Relaxed structures: SiS2

In SiS2, a fraction x of the S atoms was replaced by Se. Every composition used one cell of 6 atoms with 4 of these sites, and the atoms and the lattice relaxed.

SiSe2 (I-42d), relaxed in PBE (VASP):
{"group": "I-42d", "cell": {"a": 5.979, "c": 9.211}, "sites": [["Se", "8d", 0.2234, 0.75, 0.125], ["Si", "4a", 0, 0, 0]]}
